Relaxed structures: VNi2Te6

In VNi2Te6, every Te atom was replaced by S or Se. Each began in the structure of VNi2Te6, and the atoms and the lattice relaxed within its symmetry.

VNi2Te6 (C2/m), spin-polarized, unstable to distortion according to a learned potential, relaxed in r2SCAN+rVV10:
{"group": "C2/m", "cell": {"a": 12.445, "b": 3.746, "c": 10.747, "beta": 115.15}, "sites": [["Ni", "4i", 0.1652, 0.5, 0.3342], ["Te", "4i", 0.0088, 0, 0.2592], ["Te", "4i", 0.1749, 0.5, 0.0974], ["Te", "4i", 0.1845, 0.5, 0.5808], ["V", "2a", 0, 0, 0]]}

VNi2S6 (C2/m), spin-polarized, unstable to distortion according to a learned potential, relaxed in rVV10:
{"group": "C2/m", "cell": {"a": 11.185, "b": 3.355, "c": 9.566, "beta": 116.22}, "sites": [["Ni", "4i", 0.1666, 0.5, 0.3335], ["S", "4i", 0.0083, 0, 0.2529], ["S", "4i", 0.1686, 0.5, 0.0909], ["S", "4i", 0.1803, 0.5, 0.5771], ["V", "2a", 0, 0, 0]]}

VNi2Se6 (C2/m), spin-polarized, unstable to distortion according to a learned potential, relaxed in rVV10:
{"group": "C2/m", "cell": {"a": 11.728, "b": 3.511, "c": 9.996, "beta": 114.83}, "sites": [["Ni", "4i", 0.1651, 0.5, 0.333], ["Se", "4i", 0.0057, 0, 0.2567], ["Se", "4i", 0.1707, 0.5, 0.0897], ["Se", "4i", 0.1806, 0.5, 0.5815], ["V", "2a", 0, 0, 0]]}

VNi2Se6 (C2/m), held on the lattice of VNi2Te6, spin-polarized, relaxed in r2SCAN+rVV10:
{"group": "C2/m", "cell": {"a": 12.449, "b": 3.744, "c": 10.746, "beta": 115.1}, "sites": [["Ni", "4i", 0.1693, 0.5, 0.3388], ["Se", "4i", 0.03, 0, 0.2577], ["Se", "4i", 0.155, 0.5, 0.1033], ["Se", "4i", 0.1947, 0.5, 0.576], ["V", "2a", 0, 0, 0]]}

VNi2Se6 (C2/m), held on the lattice of VNi2Te6, spin-polarized, relaxed in rVV10:
{"group": "C2/m", "cell": {"a": 12.513, "b": 3.799, "c": 10.869, "beta": 114.64}, "sites": [["Ni", "4i", 0.1684, 0.5, 0.3372], ["Se", "4i", 0.0253, 0, 0.2529], ["Se", "4i", 0.1552, 0.5, 0.0976], ["Se", "4i", 0.1935, 0.5, 0.5766], ["V", "2a", 0, 0, 0]]}
